Relaxed structures: In3GaP4

In In3GaP4 at 6 GPa, every Ga atom was replaced by B or Al. Each began in the structure of In3GaP4, and the atoms and the lattice relaxed at 6 GPa within its symmetry.

In3GaP4 (R-3m), at 6 GPa, relaxed in BEEF-vdW (VASP):
{"group": "R-3m", "cell": {"a": 3.776, "c": 37.074}, "sites": [["Ga", "3b", 0, 0, 0.5], ["In", "3a", 0, 0, 0], ["In", "6c", 0, 0, 0.2474], ["P", "6c", 0, 0, 0.1299], ["P", "6c", 0, 0, 0.3763]]}

In3BP4 (R-3m), at 6 GPa, relaxed in r2SCAN (VASP):
{"group": "R-3m", "cell": {"a": 3.605, "c": 36.295}, "sites": [["B", "3b", 0, 0, 0.5], ["In", "3a", 0, 0, 0], ["In", "6c", 0, 0, 0.2441], ["P", "6c", 0, 0, 0.1391], ["P", "6c", 0, 0, 0.3783]]}

In3BP4 (R-3m), at 6 GPa, relaxed in BEEF-vdW (VASP):
{"group": "R-3m", "cell": {"a": 3.625, "c": 36.54}, "sites": [["B", "3b", 0, 0, 0.5], ["In", "3a", 0, 0, 0], ["In", "6c", 0, 0, 0.2437], ["P", "6c", 0, 0, 0.1408], ["P", "6c", 0, 0, 0.3785]]}

In3AlP4 (R-3m), at 6 GPa, relaxed in r2SCAN (VASP):
{"group": "R-3m", "cell": {"a": 3.733, "c": 36.673}, "sites": [["Al", "3b", 0, 0, 0.5], ["In", "3a", 0, 0, 0], ["In", "6c", 0, 0, 0.247], ["P", "6c", 0, 0, 0.1309], ["P", "6c", 0, 0, 0.3764]]}

In3AlP4 (R-3m), at 6 GPa, relaxed in PBEsol (VASP):
{"group": "R-3m", "cell": {"a": 3.716, "c": 36.384}, "sites": [["Al", "3b", 0, 0, 0.5], ["In", "3a", 0, 0, 0], ["In", "6c", 0, 0, 0.2469], ["P", "6c", 0, 0, 0.131], ["P", "6c", 0, 0, 0.3765]]}

In3AlP4 (R-3m), at 6 GPa, relaxed in BEEF-vdW (VASP):
{"group": "R-3m", "cell": {"a": 3.76, "c": 36.918}, "sites": [["Al", "3b", 0, 0, 0.5], ["In", "3a", 0, 0, 0], ["In", "6c", 0, 0, 0.2468], ["P", "6c", 0, 0, 0.1316], ["P", "6c", 0, 0, 0.3766]]}
